Relaxed structures from a DFT study of Ce on Zr's site in ZrO2 (Pca21)

They can include metastable forms and reference structures, such as a clean host or a free molecule. Learned potentials proposed many of the starting structures, and made any amorphous part.

A periodic cell (CeO64Zr31, charge +2), relaxed in r2SCAN:
96
Lattice="10.5722 0 0 5.2861 -10.1442 0 5.2861 0 -10.1948" pbc="T T T"
Zr 16.1 -9.122 -10.175
Zr 10.706 -3.885 -10.18
Zr 13.376 -1.272 -10.183
Ce 10.608 -8.922 -10.13
Zr 13.344 -6.051 -9.984
O 14.644 -9.954 -8.907
O 17.316 -5.27 -8.899
O 9.35 -4.924 -8.912
O 14.678 -4.871 -8.891
O 6.73 -0.179 -8.871
O 11.999 -0.213 -8.913
O 19.883 -10.072 -8.85
O 11.992 -5.127 -8.825
O 8.809 -7.424 -8.551
O 11.551 -7.716 -8.547
O 16.642 -7.944 -8.427
O 6.013 -2.9 -8.373
O 11.281 -2.844 -8.355
O 8.644 -2.197 -8.38
O 14.026 -7.24 -8.331
O 13.944 -2.228 -8.346
Zr 13.111 -8.954 -7.627
Zr 18.349 -8.979 -7.633
Zr 15.753 -6.279 -7.618
Zr 10.422 -6.225 -7.632
Zr 7.779 -3.876 -7.638
Zr 13.068 -3.833 -7.55
Zr 5.163 -1.229 -7.603
Zr 10.402 -1.197 -7.622
O 9.161 -9.97 -6.35
O 9.159 -4.889 -6.364
O 14.456 -4.898 -6.357
O 6.518 -0.172 -6.351
O 11.798 -0.186 -6.37
O 14.446 -9.949 -6.336
O 6.533 -5.257 -6.347
O 11.782 -5.254 -6.327
O 7.215 -7.95 -5.851
O 12.489 -7.932 -5.877
O 9.844 -7.306 -5.944
O 15.182 -7.268 -5.8
O 7.214 -2.865 -5.828
O 12.496 -2.888 -5.772
O 4.58 -2.222 -5.816
O 9.86 -2.196 -5.816
Zr 10.746 -8.953 -5.118
Zr 16.027 -8.969 -5.072
Zr 8.104 -6.271 -5.112
Zr 13.385 -6.262 -5.115
Zr 5.469 -3.911 -5.091
Zr 10.725 -3.881 -5.08
Zr 8.104 -1.195 -5.074
Zr 13.396 -1.195 -5.113
O 9.389 -10.006 -3.847
O 14.67 -9.977 -3.792
O 6.735 -5.287 -3.803
O 11.993 -5.276 -3.803
O 9.36 -4.905 -3.816
O 14.632 -4.881 -3.829
O 6.726 -0.191 -3.808
O 12.01 -0.225 -3.849
O 8.744 -7.332 -3.409
O 11.306 -7.945 -3.32
O 13.959 -7.304 -3.347
O 3.366 -2.201 -3.271
O 8.655 -2.229 -3.26
O 6.087 -7.971 -3.191
O 6.017 -2.938 -3.246
O 11.275 -2.9 -3.247
Zr 7.889 -9.055 -2.685
Zr 13.052 -8.961 -2.57
Zr 5.123 -6.243 -2.609
Zr 10.43 -6.238 -2.622
Zr 13.06 -3.882 -2.558
Zr 5.155 -1.232 -2.559
Zr 7.785 -3.924 -2.533
Zr 10.434 -1.195 -2.533
O 9.225 -10.028 -1.307
O 14.364 -10.031 -1.28
O 11.762 -5.297 -1.254
O 3.847 -4.865 -1.269
O 6.544 -0.271 -1.26
O 1.331 -0.113 -1.304
O 6.487 -5.359 -1.198
O 9.169 -4.944 -1.244
O 8.102 -7.83 -0.858
O 4.48 -7.239 -0.886
O 12.353 -7.913 -0.796
O 9.557 -7.488 -0.795
O 7.244 -2.977 -0.696
O 1.938 -2.878 -0.729
O 4.596 -2.201 -0.71
O 9.891 -2.187 -0.706
Zr 13.356 -6.245 -0.024
Zr 10.765 -3.885 -0.001
Zr 2.818 -1.183 -0.011

A periodic cell (CeO128Zr63), relaxed in r2SCAN:
192
Lattice="0 10.1442 10.1948 0 10.1442 -10.1948 -10.5722 10.1442 0" pbc="T T T"
O -1.279 10.247 -8.858
O -3.86 15.032 -8.908
O -6.498 15.399 -8.916
O -9.122 20.078 -8.867
O -1.862 12.962 -8.452
O -7.21 18.085 -8.368
Zr -8.083 16.395 -7.652
Zr -0.158 8.927 -7.616
Zr -2.811 11.319 -7.647
Zr -5.445 14.033 -7.649
O -4.07 15.031 -6.364
O -6.708 15.401 -6.368
O -1.425 10.336 -6.348
O -9.353 20.098 -6.342
O -0.71 7.952 -5.808
O -3.349 12.34 -5.833
O -5.99 13.025 -5.829
O -0.711 13.035 -5.812
O -8.637 17.407 -5.826
O -3.354 17.408 -5.822
O -5.998 18.094 -5.817
O -8.601 22.456 -5.753
Zr -2.484 8.965 -5.093
Zr -5.122 11.331 -5.103
Zr -7.76 14.03 -5.104
Zr -2.484 14.03 -5.092
Zr -10.401 16.396 -5.112
Zr -5.126 16.401 -5.098
Zr -7.771 19.101 -5.088
Zr -10.406 21.476 -5.093
O -1.226 5.278 -3.841
O -3.859 9.964 -3.818
O -6.5 10.331 -3.822
O -1.211 10.337 -3.809
O -9.142 15.038 -3.831
O -3.861 15.029 -3.819
O -6.503 15.406 -3.818
O -1.214 15.399 -3.819
O -9.145 20.101 -3.804
O -3.859 20.097 -3.818
O -6.502 20.476 -3.812
O -9.143 25.177 -3.809
O -1.938 7.97 -3.265
O -4.57 12.337 -3.28
O -7.206 13.024 -3.291
O -1.936 13.029 -3.268
O -9.867 17.408 -3.278
O -4.577 17.407 -3.271
O -7.224 18.102 -3.267
O -1.927 18.082 -3.288
O -9.867 22.478 -3.259
O -7.217 23.179 -3.256
Zr -0.164 3.924 -2.597
Zr -2.814 6.274 -2.562
Zr -5.446 8.968 -2.551
Zr -8.081 11.32 -2.57
Zr -5.444 14.031 -2.554
Zr -8.094 16.405 -2.552
Zr -2.803 16.393 -2.559
Zr -0.157 8.965 -2.547
Zr -2.799 11.329 -2.548
Zr -0.159 14.032 -2.547
Zr -5.45 19.105 -2.546
Zr -8.09 21.474 -2.548
O -1.436 5.321 -1.284
O -4.066 9.96 -1.271
O -6.694 10.348 -1.269
O -1.424 10.336 -1.266
O -9.358 15.05 -1.282
O -4.066 15.026 -1.274
O -6.706 15.415 -1.273
O -1.426 15.403 -1.273
O -9.356 20.106 -1.264
O -4.093 20.106 -1.264
O -1.491 20.405 -1.305
O -6.719 20.479 -1.264
O -9.354 25.169 -1.267
O -0.741 3.007 -0.799
O -8.59 12.385 -0.775
O -3.362 7.273 -0.724
O -5.999 7.958 -0.729
O -0.703 7.969 -0.715
O -3.347 12.331 -0.723
O -5.974 13.045 -0.718
O -0.706 13.027 -0.722
O -8.64 17.412 -0.723
O -3.355 17.392 -0.733
O -5.995 18.099 -0.718
O -0.702 18.091 -0.714
O -8.634 22.478 -0.719
O -3.337 22.483 -0.73
O -5.986 23.174 -0.722
O -8.626 27.528 -0.7
Zr -2.501 3.926 -0.021
Zr -5.13 6.263 -0.001
Zr -7.764 8.962 -0.006
Zr -2.48 8.965 -0.004
Zr -5.123 11.332 -0.001
Ce -10.462 11.393 0.042
Zr -2.479 14.03 -0.005
Zr -7.747 14.061 -0.003
Zr -10.414 16.408 -0.007
Zr -5.124 16.397 -0.007
Zr -7.769 19.108 -0.002
Zr -2.505 19.072 0.005
Zr -10.41 21.473 -0.001
Zr -5.124 21.476 -0.002
Zr -7.764 24.175 -0.003
Zr -10.409 26.536 0.002
O -1.235 5.265 1.275
O -3.857 9.955 1.28
O -6.494 10.327 1.286
O -1.214 10.332 1.28
O -9.152 15.027 1.281
O -3.865 15.021 1.275
O -6.504 15.412 1.281
O -1.213 15.388 1.274
O -9.145 20.101 1.28
O -3.875 20.096 1.281
O -6.504 20.479 1.281
O -9.138 25.164 1.279
O -4.577 7.262 1.824
O -1.937 7.958 1.827
O -4.573 12.331 1.829
O -7.206 13.022 1.814
O -1.933 13.021 1.824
O -9.866 17.402 1.828
O -4.577 17.406 1.817
O -1.929 18.05 1.829
O -7.225 18.101 1.828
O -9.86 22.476 1.825
O -4.557 22.488 1.821
O -7.212 23.168 1.824
O -9.865 27.532 1.838
O -9.801 12.367 1.975
Zr -2.809 6.266 2.548
Zr -5.445 8.957 2.549
Zr -0.16 8.961 2.542
Zr -2.803 11.324 2.545
Zr -5.45 14.028 2.544
Zr -0.158 14.028 2.543
Zr -8.092 16.404 2.55
Zr -2.808 16.383 2.547
Zr -5.451 19.102 2.543
Zr -8.09 21.471 2.545
Zr -0.174 3.925 2.571
Zr -8.059 11.33 2.587
O -1.43 5.258 3.829
O -4.066 9.953 3.829
O -6.7 10.32 3.844
O -1.425 10.328 3.827
O -9.352 15.033 3.839
O -4.074 15.025 3.828
O -6.714 15.402 3.829
O -1.423 15.398 3.819
O -9.357 20.103 3.82
O -4.07 20.103 3.828
O -6.712 20.476 3.828
O -9.351 25.169 3.823
O -0.707 7.95 4.37
O -3.352 12.329 4.373
O -5.994 13.02 4.371
O -0.707 13.028 4.372
O -8.639 17.409 4.375
O -3.35 17.406 4.377
O -5.996 18.098 4.37
O -8.636 22.479 4.372
Zr -2.477 8.959 5.094
Zr -5.122 11.323 5.096
Zr -7.762 14.035 5.111
Zr -2.487 14.031 5.087
Zr -10.408 16.405 5.105
Zr -5.125 16.401 5.091
Zr -7.769 19.106 5.09
Zr -10.412 21.473 5.092
O -1.214 10.331 6.371
O -3.863 15.032 6.375
O -6.499 15.408 6.38
O -9.15 20.11 6.353
O -4.582 12.333 6.919
O -1.937 13.03 6.901
O -9.859 17.402 6.928
O -4.583 17.417 6.915
O -7.224 18.104 6.924
O -9.868 22.481 6.928
Zr -0.16 8.954 7.644
Zr -2.814 11.33 7.63
Zr -5.447 14.035 7.643
Zr -8.086 16.404 7.654
O -4.072 15.039 8.925
O -6.708 15.403 8.928
O -9.29 20.043 8.891

A periodic cell (CeO128Zr63, charge +2), relaxed in r2SCAN:
192
Lattice="0 10.1442 10.1948 0 10.1442 -10.1948 -10.5722 10.1442 0" pbc="T T T"
O -1.277 10.222 -8.855
O -3.841 15.013 -8.924
O -6.5 15.393 -8.933
O -9.139 20.096 -8.883
O -1.805 12.906 -8.508
O -7.224 18.089 -8.387
Zr -2.815 11.31 -7.656
Zr -5.444 14.029 -7.675
Zr -8.085 16.387 -7.667
Zr -0.154 8.898 -7.609
O -1.437 10.317 -6.356
O -4.071 15.025 -6.382
O -6.705 15.409 -6.385
O -9.359 20.116 -6.369
O -3.36 12.34 -5.865
O -5.992 13.023 -5.873
O -0.735 13.001 -5.883
O -0.712 7.944 -5.804
O -8.65 17.412 -5.846
O -3.359 17.404 -5.829
O -6.006 18.096 -5.828
O -8.648 22.479 -5.833
Zr -2.493 8.95 -5.099
Zr -5.118 11.338 -5.14
Zr -7.76 14.026 -5.141
Zr -2.491 14.02 -5.112
Zr -10.4 16.389 -5.117
Zr -5.125 16.405 -5.131
Zr -7.78 19.099 -5.104
Zr -10.425 21.464 -5.103
O -1.227 5.268 -3.85
O -6.488 10.295 -3.872
O -3.865 9.962 -3.829
O -1.227 10.329 -3.821
O -9.134 15.025 -3.824
O -3.881 15.015 -3.841
O -6.507 15.407 -3.837
O -1.232 15.377 -3.826
O -9.157 20.094 -3.828
O -3.855 20.087 -3.83
O -6.508 20.463 -3.831
O -9.152 25.17 -3.81
O -7.156 12.988 -3.386
O -1.944 7.957 -3.264
O -4.576 12.341 -3.316
O -1.941 13.007 -3.306
O -9.864 17.388 -3.268
O -4.58 17.395 -3.284
O -7.232 18.084 -3.281
O -1.914 18.072 -3.29
O -9.872 22.477 -3.294
O -7.221 23.158 -3.285
Zr -7.989 11.243 -2.7
Zr -5.449 14.058 -2.652
Zr -0.151 3.915 -2.617
Zr -2.805 6.244 -2.571
Zr -5.432 8.916 -2.576
Zr -0.165 8.962 -2.575
Zr -2.812 11.321 -2.569
Zr -2.809 16.389 -2.581
Zr -5.455 19.1 -2.564
Zr -8.097 21.468 -2.562
Zr -0.168 14.018 -2.549
Zr -8.092 16.402 -2.549
O -1.416 5.292 -1.291
O -4.021 9.891 -1.285
O -6.643 10.261 -1.324
O -1.432 10.342 -1.275
O -4.113 14.979 -1.282
O -6.692 15.36 -1.267
O -1.452 15.393 -1.281
O -9.362 20.088 -1.282
O -4.094 20.091 -1.276
O -1.498 20.395 -1.296
O -6.726 20.469 -1.285
O -9.373 25.171 -1.27
O -9.352 14.992 -1.228
O -0.676 2.98 -0.812
O -3.523 12.369 -0.773
O -7.798 12.451 -0.847
O -6.345 12.8 -0.79
O -3.35 17.367 -0.757
O -8.665 22.484 -0.75
O -3.346 7.234 -0.724
O -5.99 7.93 -0.733
O -0.696 7.972 -0.733
O -0.771 12.994 -0.75
O -8.631 17.374 -0.714
O -6.008 18.082 -0.742
O -0.69 18.111 -0.713
O -3.316 22.473 -0.749
O -5.997 23.159 -0.742
O -8.646 27.562 -0.738
Zr -2.489 3.913 -0.036
Zr -5.125 6.239 -0.016
Zr -2.458 8.927 -0.021
Zr -7.766 8.953 -0.022
Zr -5.067 11.164 0.011
Zr -2.5 14.02 -0.013
Zr -10.434 16.431 0.001
Zr -5.108 16.407 -0.025
Zr -2.519 19.047 0.002
Zr -7.776 19.114 -0.019
Zr -10.416 21.461 -0.014
Zr -5.122 21.469 -0.021
Zr -7.772 24.168 -0.016
Zr -10.422 26.531 -0.009
Ce -10.537 11.359 0.061
Zr -7.803 14.276 0.164
O -1.226 5.241 1.275
O -3.872 9.918 1.264
O -6.516 10.324 1.273
O -1.233 10.331 1.274
O -3.874 15.013 1.268
O -6.493 15.448 1.294
O -1.226 15.374 1.256
O -9.15 20.111 1.26
O -3.867 20.093 1.27
O -6.5 20.477 1.256
O -9.146 25.165 1.267
O -9.171 15.145 1.351
O -4.59 7.236 1.831
O -1.937 7.944 1.808
O -4.579 12.314 1.775
O -9.681 12.497 1.751
O -1.945 13.009 1.808
O -7.181 13.069 1.836
O -9.871 17.449 1.824
O -4.565 17.417 1.78
O -1.926 18.037 1.814
O -7.231 18.126 1.824
O -9.866 22.479 1.808
O -4.543 22.488 1.794
O -7.217 23.162 1.805
O -9.865 27.524 1.819
Zr -2.812 6.263 2.539
Zr -0.171 8.979 2.542
Zr -2.807 11.32 2.546
Zr -0.163 14.025 2.529
Zr -2.813 16.374 2.539
Zr -5.442 19.105 2.521
Zr -8.094 21.47 2.527
Zr -0.175 3.925 2.573
Zr -5.46 8.929 2.554
Zr -8.055 11.339 2.566
Zr -5.428 14.001 2.564
Zr -8.091 16.482 2.624
O -1.442 5.25 3.823
O -4.071 9.948 3.814
O -6.709 10.319 3.825
O -1.426 10.341 3.838
O -4.068 15.023 3.827
O -6.719 15.388 3.829
O -1.421 15.393 3.809
O -9.358 20.106 3.811
O -4.073 20.094 3.817
O -6.705 20.475 3.801
O -9.35 25.163 3.815
O -9.376 15.041 3.859
O -3.362 12.336 4.344
O -6.013 18.065 4.327
O -0.718 7.949 4.359
O -5.998 13.007 4.368
O -0.694 13.023 4.373
O -8.662 17.408 4.401
O -3.36 17.401 4.36
O -8.637 22.462 4.377
Zr -2.474 8.952 5.091
Zr -5.123 11.311 5.091
Zr -7.779 14.03 5.099
Zr -2.479 14.023 5.078
Zr -10.438 16.404 5.119
Zr -5.128 16.381 5.082
Zr -7.754 19.097 5.052
Zr -10.412 21.468 5.098
O -9.143 20.066 6.331
O -1.198 10.318 6.386
O -3.858 15.005 6.365
O -6.506 15.396 6.368
O -4.572 12.324 6.91
O -1.899 13.004 6.884
O -9.874 17.394 6.937
O -4.572 17.377 6.903
O -7.212 18.088 6.896
O -9.791 22.464 7
Zr -2.817 11.323 7.619
Zr -5.455 14.024 7.626
Zr -8.091 16.395 7.637
Zr -0.145 8.95 7.655
O -4.068 15.014 8.91
O -6.719 15.392 8.914
O -9.251 20.187 8.88

A periodic cell (CeO128Zr63, charge -2, atomic moments summing to 1.7 μB), relaxed in r2SCAN:
192
Lattice="0 10.1442 10.1948 0 10.1442 -10.1948 -10.5722 10.1442 0" pbc="T T T"
O -3.874 15.03 -8.908
O -6.503 15.399 -8.919
O -1.337 10.201 -8.818
O -9.11 20.018 -8.819
O -1.878 12.957 -8.462
O -7.197 18.074 -8.366
Zr -2.812 11.306 -7.658
Zr -5.442 14.032 -7.657
Zr -8.088 16.398 -7.653
Zr -0.158 8.941 -7.615
O -4.068 15.027 -6.365
O -6.705 15.4 -6.37
O -1.417 10.351 -6.325
O -9.346 20.081 -6.31
O -0.714 7.954 -5.795
O -3.354 12.341 -5.837
O -5.988 13.023 -5.836
O -0.711 13.055 -5.775
O -8.631 17.402 -5.816
O -3.354 17.41 -5.816
O -5.997 18.092 -5.811
O -8.576 22.429 -5.687
Zr -2.478 8.969 -5.092
Zr -5.118 11.332 -5.106
Zr -7.758 14.029 -5.107
Zr -2.48 14.025 -5.085
Zr -10.4 16.397 -5.112
Zr -5.122 16.401 -5.099
Zr -7.774 19.107 -5.084
Zr -10.403 21.488 -5.087
O -1.238 5.287 -3.845
O -3.86 9.965 -3.818
O -6.499 10.329 -3.827
O -1.214 10.341 -3.798
O -9.135 15.044 -3.837
O -3.864 15.033 -3.814
O -6.501 15.412 -3.82
O -1.217 15.408 -3.811
O -9.148 20.095 -3.787
O -3.863 20.097 -3.815
O -6.506 20.482 -3.811
O -9.144 25.181 -3.803
O -1.944 7.98 -3.253
O -4.568 12.338 -3.28
O -7.191 13.02 -3.309
O -9.873 17.409 -3.275
O -4.581 17.409 -3.267
O -7.228 18.107 -3.257
O -1.927 18.082 -3.291
O -1.945 13.039 -3.246
O -9.879 22.472 -3.227
O -7.228 23.197 -3.233
Zr -0.177 3.921 -2.6
Zr -2.82 6.279 -2.568
Zr -8.09 11.327 -2.566
Zr -5.442 14.033 -2.557
Zr -8.1 16.403 -2.554
Zr -2.8 16.398 -2.557
Zr -5.45 8.977 -2.547
Zr -0.156 8.97 -2.542
Zr -2.799 11.328 -2.546
Zr -0.164 14.041 -2.542
Zr -5.453 19.108 -2.545
Zr -8.096 21.48 -2.546
O -1.437 5.379 -1.291
O -4.06 9.959 -1.27
O -1.424 10.341 -1.262
O -6.678 10.366 -1.269
O -4.061 15.029 -1.275
O -9.361 15.063 -1.291
O -6.704 15.418 -1.278
O -1.421 15.416 -1.266
O -9.352 20.104 -1.258
O -4.11 20.109 -1.264
O -1.532 20.372 -1.32
O -6.724 20.478 -1.266
O -9.353 25.171 -1.262
O -0.797 3.066 -0.865
O -8.541 12.424 -0.835
O -3.37 7.283 -0.723
O -6.002 7.963 -0.732
O -0.695 7.988 -0.696
O -3.339 12.324 -0.715
O -0.702 13.037 -0.711
O -5.943 13.063 -0.71
O -8.641 17.416 -0.725
O -3.36 17.392 -0.732
O -5.997 18.099 -0.712
O -0.698 18.094 -0.705
O -8.629 22.473 -0.705
O -3.355 22.486 -0.738
O -5.989 23.18 -0.718
O -8.62 27.522 -0.681
Zr -2.485 3.936 -0.034
Zr -5.133 6.272 0.001
Zr -7.774 8.984 -0.006
Zr -2.478 8.966 0.002
Zr -5.123 11.335 -0.001
Zr -2.477 14.033 -0.007
Zr -7.751 14.054 -0.011
Zr -10.42 16.402 -0.014
Zr -5.123 16.394 -0.005
Zr -7.776 19.11 -0.002
Zr -2.509 19.075 0.015
Zr -10.412 21.476 -0.002
Zr -5.13 21.474 -0.002
Zr -7.766 24.181 -0.006
Zr -10.41 26.545 0.014
Ce -10.479 11.415 0.066
O -1.256 5.291 1.274
O -3.861 9.957 1.281
O -6.496 10.324 1.279
O -1.22 10.341 1.285
O -9.155 15.026 1.27
O -3.871 15.016 1.275
O -6.506 15.421 1.283
O -1.218 15.376 1.273
O -9.154 20.097 1.278
O -3.91 20.075 1.278
O -6.521 20.482 1.279
O -9.143 25.154 1.283
O -4.574 7.262 1.827
O -1.942 7.965 1.836
O -4.576 12.323 1.839
O -7.208 13.026 1.818
O -1.938 13.022 1.827
O -9.87 17.398 1.834
O -4.583 17.401 1.824
O -1.924 18.017 1.823
O -7.233 18.102 1.834
O -9.864 22.471 1.826
O -4.571 22.475 1.82
O -7.217 23.17 1.822
O -9.873 27.514 1.86
O -9.799 12.352 2.117
Zr -2.808 6.256 2.548
Zr -5.449 8.958 2.548
Zr -0.165 8.959 2.543
Zr -2.804 11.325 2.548
Zr -5.458 14.025 2.541
Zr -0.159 14.026 2.543
Zr -2.811 16.377 2.548
Zr -5.46 19.101 2.54
Zr -8.093 21.473 2.54
Zr -0.184 3.918 2.577
Zr -8.078 11.32 2.599
Zr -8.097 16.393 2.551
O -1.426 5.274 3.842
O -4.061 9.947 3.831
O -6.686 10.311 3.846
O -1.424 10.327 3.829
O -9.336 15.029 3.848
O -4.076 15.024 3.831
O -6.705 15.405 3.83
O -1.419 15.405 3.816
O -9.351 20.1 3.815
O -4.068 20.093 3.829
O -6.709 20.479 3.826
O -9.351 25.167 3.825
O -0.703 7.956 4.374
O -3.355 12.327 4.373
O -5.991 13.023 4.375
O -0.71 13.028 4.363
O -8.638 17.408 4.378
O -3.348 17.402 4.386
O -5.997 18.099 4.372
O -8.634 22.481 4.36
Zr -2.473 8.96 5.101
Zr -5.12 11.32 5.094
Zr -7.763 14.038 5.115
Zr -2.486 14.033 5.079
Zr -10.406 16.407 5.111
Zr -5.128 16.401 5.09
Zr -7.77 19.11 5.092
Zr -10.41 21.471 5.088
O -9.157 20.11 6.346
O -1.213 10.338 6.372
O -3.871 15.032 6.373
O -6.504 15.414 6.381
O -4.598 12.332 6.917
O -1.95 13.029 6.87
O -9.863 17.408 6.937
O -4.593 17.422 6.917
O -7.228 18.108 6.926
O -9.861 22.495 6.896
Zr -2.817 11.337 7.636
Zr -5.447 14.037 7.645
Zr -0.161 8.971 7.66
Zr -8.092 16.415 7.662
O -4.071 15.047 8.925
O -6.704 15.411 8.927
O -9.254 20.013 8.872

A periodic cell (CeO128Zr63, charge -3, atomic moments summing to 0.9 μB), relaxed in r2SCAN:
192
Lattice="0 10.1442 10.1948 0 10.1442 -10.1948 -10.5722 10.1442 0" pbc="T T T"
O -3.921 15.01 -8.921
O -6.53 15.409 -8.931
O -1.348 10.217 -8.834
O -9.128 20.05 -8.842
O -1.932 12.96 -8.39
O -7.221 18.095 -8.363
Zr -5.449 14.036 -7.673
Zr -8.09 16.399 -7.671
Zr -0.167 8.955 -7.639
Zr -2.837 11.29 -7.642
O -4.078 15.029 -6.365
O -6.716 15.399 -6.382
O -1.432 10.336 -6.33
O -9.357 20.075 -6.323
O -0.715 7.959 -5.811
O -3.359 12.322 -5.804
O -5.99 13.03 -5.828
O -0.723 13.037 -5.77
O -8.632 17.405 -5.829
O -3.369 17.423 -5.785
O -6.005 18.09 -5.822
O -8.575 22.414 -5.672
Zr -2.484 8.954 -5.091
Zr -5.131 11.333 -5.106
Zr -7.768 14.019 -5.123
Zr -2.468 14.02 -5.104
Zr -10.397 16.403 -5.147
Zr -5.129 16.405 -5.097
Zr -7.772 19.105 -5.084
Zr -10.415 21.485 -5.099
O -1.245 5.283 -3.887
O -9.142 15.055 -3.881
O -3.862 9.956 -3.821
O -6.499 10.32 -3.826
O -1.213 10.323 -3.798
O -3.867 15.028 -3.824
O -6.508 15.405 -3.828
O -1.222 15.397 -3.817
O -9.145 20.087 -3.793
O -3.822 20.145 -3.791
O -6.491 20.482 -3.81
O -9.155 25.171 -3.813
O -1.954 7.957 -3.263
O -4.579 12.324 -3.271
O -7.193 13.014 -3.317
O -9.876 17.4 -3.299
O -4.589 17.413 -3.265
O -7.225 18.101 -3.265
O -1.93 18.069 -3.289
O -1.954 13.031 -3.247
O -9.889 22.462 -3.234
O -7.226 23.189 -3.247
Zr -0.218 3.909 -2.67
Zr -2.824 6.243 -2.568
Zr -8.099 11.321 -2.57
Zr -2.801 11.313 -2.553
Zr -5.45 14.027 -2.57
Zr -0.17 14.031 -2.555
Zr -8.109 16.395 -2.573
Zr -2.807 16.396 -2.568
Zr -8.099 21.475 -2.562
Zr -0.172 8.929 -2.529
Zr -5.452 8.959 -2.546
Zr -5.429 19.131 -2.543
O -1.15 2.692 -1.307
O -1.389 5.299 -1.322
O -4.064 9.948 -1.277
O -1.43 10.325 -1.262
O -6.687 10.358 -1.278
O -9.351 14.979 -1.344
O -4.071 15.018 -1.287
O -6.709 15.417 -1.287
O -1.434 15.396 -1.286
O -9.368 20.091 -1.269
O -1.545 20.317 -1.307
O -6.748 20.465 -1.271
O -9.363 25.166 -1.278
O -4.125 20.114 -1.244
O -8.557 12.407 -0.83
O -3.369 7.263 -0.734
O -0.721 7.935 -0.704
O -6.011 7.956 -0.736
O -3.348 12.316 -0.731
O -0.712 13.027 -0.723
O -5.962 13.058 -0.723
O -8.661 17.377 -0.747
O -3.368 17.379 -0.737
O -6.007 18.097 -0.718
O -0.715 18.068 -0.706
O -8.647 22.469 -0.728
O -6.021 23.18 -0.73
O -8.628 27.524 -0.692
O -3.437 22.478 -0.631
Zr -2.348 3.909 0.046
Zr -5.129 6.242 -0.018
Zr -2.47 8.934 0.006
Zr -7.792 8.99 -0.012
Zr -5.133 11.325 -0.02
Zr -2.494 14.026 -0.026
Zr -7.763 14.054 -0.024
Zr -10.432 16.278 0
Zr -5.138 16.389 -0.022
Zr -7.801 19.076 -0.02
Zr -2.531 19.074 0.011
Zr -10.42 21.459 -0.015
Zr -5.162 21.476 0.006
Zr -7.778 24.175 -0.021
Zr -10.418 26.541 -0.006
Ce -10.518 11.535 0.079
O -1.232 15.382 1.24
O -1.364 5.468 1.343
O -3.88 9.962 1.266
O -6.508 10.33 1.274
O -1.222 10.348 1.278
O -3.874 15.018 1.254
O -9.109 15.08 1.283
O -6.495 15.408 1.276
O -9.166 20.089 1.266
O -3.929 20.068 1.287
O -6.55 20.466 1.278
O -9.151 25.165 1.26
O -4.6 7.274 1.806
O -4.586 12.332 1.795
O -7.223 13.02 1.809
O -1.95 13.024 1.799
O -9.878 17.408 1.846
O -4.594 17.405 1.807
O -1.93 18.03 1.822
O -7.235 18.099 1.817
O -9.861 22.476 1.789
O -7.228 23.169 1.807
O -9.883 27.522 1.847
O -1.995 8.028 1.879
O -4.621 22.437 1.876
O -9.807 12.335 2.159
Zr -0.201 3.943 2.478
Zr -0.184 8.94 2.545
Zr -5.46 8.969 2.542
Zr -2.814 11.317 2.524
Zr -5.467 14.012 2.529
Zr -0.158 14.031 2.497
Zr -2.826 16.39 2.516
Zr -5.473 19.105 2.531
Zr -8.106 21.462 2.523
Zr -2.861 6.267 2.559
Zr -8.092 11.317 2.599
Zr -8.096 16.411 2.563
O -1.44 5.27 3.847
O -4.073 9.957 3.833
O -6.693 10.316 3.849
O -1.446 10.348 3.839
O -9.342 15.03 3.833
O -4.094 15.045 3.789
O -6.71 15.401 3.822
O -1.413 15.428 3.768
O -9.371 20.111 3.809
O -4.084 20.084 3.836
O -6.722 20.478 3.822
O -9.354 25.17 3.79
O -3.397 12.362 4.285
O -0.703 13.032 4.27
O -8.638 22.483 4.329
O -0.707 7.961 4.385
O -5.996 13.024 4.375
O -8.645 17.414 4.39
O -3.356 17.402 4.365
O -6.01 18.094 4.359
Zr -2.499 14.052 4.983
Zr -2.481 8.985 5.131
Zr -5.094 11.33 5.118
Zr -7.776 14.035 5.099
Zr -10.423 16.394 5.088
Zr -5.135 16.4 5.077
Zr -7.782 19.117 5.091
Zr -10.435 21.485 5.078
O -3.866 15.031 6.333
O -9.144 20.119 6.342
O -1.168 10.326 6.39
O -6.512 15.415 6.371
O -1.93 12.982 6.608
O -9.825 22.527 6.834
O -4.559 12.358 6.943
O -9.871 17.399 6.935
O -4.589 17.412 6.902
O -7.231 18.104 6.919
Zr -5.445 14.047 7.64
Zr -8.105 16.414 7.645
Zr -0.164 8.971 7.674
Zr -2.724 11.491 7.764
O -4.071 15.057 8.887
O -6.719 15.408 8.917
O -9.272 20.027 8.876
